Relaxed structures: GaAlNP

In GaAlNP, every P atom was replaced by As or Sb. Each began in the structure of GaAlNP, and the atoms and the lattice relaxed within its symmetry.

GaAlNSb (P3m1), unstable to distortion according to a learned potential, relaxed in PBEsol (VASP):
{"group": "P3m1", "cell": {"a": 3.131, "c": 8.482}, "sites": [["Al", "1a", 0, 0, 0.1513], ["Ga", "1b", "1/3", "2/3", 0.4572], ["N", "1a", 0, 0, 0.375], ["Sb", "1b", "1/3", "2/3", 0.7765]]}
